Relaxed structures: Hf2WTiO8

Films of Hf2WTiO8 were cut with (001) or (010) faces. Each has the bulk's composition, and bare surfaces. Indices refer to the conventional cell of the ordered crystal (Immm). The in-plane lattice was held at the bulk's, and all atoms relaxed.

Hf2WTiO8 (Immm), spin-polarized, relaxed in PBEsol:
{"group": "Immm", "cell": {"a": 6.226, "b": 6.685, "c": 6.739}, "sites": [["Hf", "4e", 0.2468, 0, 0], ["O", "4g", 0, 0.2022, 0], ["O", "4h", 0, 0.2965, 0.5], ["O", "8m", 0.2493, 0.5, 0.1894], ["Ti", "2d", 0, 0.5, 0], ["W", "2c", 0, 0, 0.5]]}

The (001) surface of Hf2WTiO8 (Immm), 10.1 Å film, spin-polarized, relaxed in r2SCAN:
36
Lattice="6.685 0 0 0 6.2967 0 0 0 22.2906" pbc="T T F"
O 0 1.534 6.555
O 0 4.762 6.555
W 0 0 7.573
O 2.045 0 7.552
O 4.64 0 7.552
O 2.049 3.148 7.593
O 4.636 3.148 7.593
Ti 0 3.148 7.653
Hf 3.342 1.593 7.903
Hf 3.342 4.704 7.903
O 0 1.492 9.031
O 0 4.805 9.031
O 3.342 1.576 9.82
O 3.342 4.721 9.82
O 1.378 0 11.145
Ti 3.342 0 11.145
O 5.307 0 11.145
Hf 0 1.554 11.145
O 1.326 3.148 11.145
W 3.342 3.148 11.145
O 5.359 3.148 11.145
Hf 0 4.743 11.145
O 3.342 1.576 12.471
O 3.342 4.721 12.471
O 0 1.492 13.26
O 0 4.805 13.26
Hf 3.342 1.593 14.388
Hf 3.342 4.704 14.388
Ti 0 3.148 14.638
W 0 0 14.718
O 2.045 0 14.738
O 4.64 0 14.738
O 2.049 3.148 14.698
O 4.636 3.148 14.698
O 0 1.534 15.736
O 0 4.762 15.736

The (001) surface of Hf2WTiO8 (Immm), 10.1 Å film, spin-polarized, relaxed in PBEsol (doubtful):
36
Lattice="6.6854 0 0 0 6.2257 0 0 0 22.2906" pbc="T T F"
O 0 1.537 6.548
O 0 4.689 6.548
O 2.037 0 7.541
O 4.649 0 7.541
W 0 0 7.592
Ti 0 3.113 7.607
O 2.041 3.113 7.581
O 4.644 3.113 7.581
Hf 3.343 1.572 7.894
Hf 3.343 4.653 7.894
O 0 1.466 9.036
O 0 4.759 9.036
O 3.343 1.557 9.813
O 3.343 4.669 9.813
O 1.385 0 11.145
Ti 3.343 0 11.145
O 5.301 0 11.145
Hf 0 1.536 11.145
O 1.349 3.113 11.145
W 3.343 3.113 11.145
O 5.337 3.113 11.145
Hf 0 4.69 11.145
O 3.343 1.557 12.478
O 3.343 4.669 12.478
O 0 1.466 13.254
O 0 4.759 13.254
Hf 3.343 1.572 14.397
Hf 3.343 4.653 14.397
W 0 0 14.698
O 2.037 0 14.749
O 4.649 0 14.749
Ti 0 3.113 14.683
O 2.041 3.113 14.71
O 4.644 3.113 14.71
O 0 1.537 15.743
O 0 4.689 15.743

The (010) surface of Hf2WTiO8 (Immm), 10.0 Å film, spin-polarized, relaxed in r2SCAN:
36
Lattice="6.711 0 0 0 6.2967 0 0 0 22.4063" pbc="T T F"
O 3.355 3.148 6.545
O 3.355 0 6.586
O 1.216 1.511 7.739
O 5.495 1.511 7.739
Hf 3.355 1.59 7.705
Hf 3.355 4.707 7.705
O 1.216 4.786 7.739
O 5.495 4.786 7.739
W 0 3.148 7.922
Ti 0 0 8.016
O 3.355 0 9.315
O 3.355 3.148 9.272
O 0 0 9.88
O 0 3.148 9.85
W 3.355 0 11.203
Hf 0 1.575 11.203
O 2.065 1.585 11.203
O 4.646 1.585 11.203
Ti 3.355 3.148 11.203
Hf 0 4.722 11.203
O 2.065 4.712 11.203
O 4.646 4.712 11.203
O 0 0 12.526
O 0 3.148 12.556
O 3.355 0 13.092
O 3.355 3.148 13.134
Ti 0 0 14.39
W 0 3.148 14.484
O 1.216 1.511 14.667
O 5.495 1.511 14.667
Hf 3.355 1.59 14.702
Hf 3.355 4.707 14.702
O 1.216 4.786 14.667
O 5.495 4.786 14.667
O 3.355 0 15.82
O 3.355 3.148 15.861

The (010) surface of Hf2WTiO8 (Immm), 10.0 Å film, spin-polarized, relaxed in PBEsol:
36
Lattice="6.7394 0 0 0 6.2257 0 0 0 22.4063" pbc="T T F"
O 3.37 3.113 6.53
O 3.37 0 6.569
O 1.22 1.544 7.691
O 5.519 1.544 7.691
Hf 3.37 1.573 7.704
O 1.22 4.682 7.691
Hf 3.37 4.652 7.704
O 5.519 4.682 7.691
W 0 3.113 7.943
Ti 0 0 7.981
O 3.37 0 9.299
O 3.37 3.113 9.275
O 0 3.113 9.838
O 0 0 9.855
W 3.37 0 11.203
Hf 0 1.542 11.203
O 2.055 1.516 11.203
O 4.684 1.516 11.203
Ti 3.37 3.113 11.203
Hf 0 4.684 11.203
O 2.055 4.71 11.203
O 4.684 4.71 11.203
O 0 0 12.551
O 0 3.113 12.568
O 3.37 0 13.108
O 3.37 3.113 13.132
Ti 0 0 14.426
W 0 3.113 14.464
O 1.22 1.544 14.716
O 5.519 1.544 14.716
Hf 3.37 1.573 14.702
O 1.22 4.682 14.716
Hf 3.37 4.652 14.702
O 5.519 4.682 14.716
O 3.37 0 15.837
O 3.37 3.113 15.877
